Trigonal Hf3Ta2WN6 from first principles

This crystal was modelled from Hf3Ta2NbN6 (P3m1; itself made from HfN by substitution) by replacing Nb by W.

Method
Structure relaxed by r2SCAN in the program VASP. Also run on that structure: the hybrid HSE06 (VASP). Relaxed separately: the machine-learned potential SevenNet-l3i5.

Computing times, on virtual CPUs of a shared Intel Xeon server
Method | k-points | One run
r2SCAN (VASP) | 12×12×2 | not given
r2SCAN (GPAW) | 12×12×2 | 9.5 min on 8 CPUs
TM (VASP) | 12×12×2 | not given
HSE06 (VASP) | 12×12×2 | not given
SevenNet-l3i5 | n/a | 1.8 s on 1 CPU
One run is the wall time to compute the 12-atom cell from scratch, at fixed geometry with those k-points, plus any analysis of its bands, orbitals and charges, which differs between methods. HSE06 (VASP) takes its exact exchange from every second k-point along each axis.

HSE06 tends to make a metal's bands too wide and its moments too large, so a GGA is often nearer to measurement. The density of states is a broadened average over interpolated bands, and can be 20% or more from the value at the Fermi level itself.

Structure
The crystal is trigonal (P3m1). Its primitive cell in extended XYZ format, in Å:
12
Lattice="3.006 0 0 -1.503 2.6032 0 0 0 16.7896" pbc="T T T"
N 0 1.735 16.687
N 0 1.735 2.86
N 0 1.735 5.606
N 0 1.735 8.345
N 0 1.735 11.181
N 0 1.735 14.087
W 0 0 15.386
Hf 1.503 0.868 1.421
Hf 0 0 9.809
Hf 1.503 0.868 12.536
Ta 0 0 4.202
Ta 1.503 0.868 7.011

Stability
At 0 K, SevenNet-l3i5 finds it unstable, with imaginary vibration in a supercell of 48 atoms (down to 36i cm⁻¹).

Properties
Formation energy (eV/atom): r2SCAN gives −1.366, SevenNet-l3i5 gives −1.249
Volume per atom (Å³): r2SCAN gives 10.95, SevenNet-l3i5 gives 11.14
Bulk modulus (GPa): SevenNet-l3i5 gives 298
Density of states within 0.4 eV of E_F (states/eV per atom): r2SCAN gives 0.31, HSE06 gives 0.24

It has no band gap in r2SCAN. It has none in HSE06 either.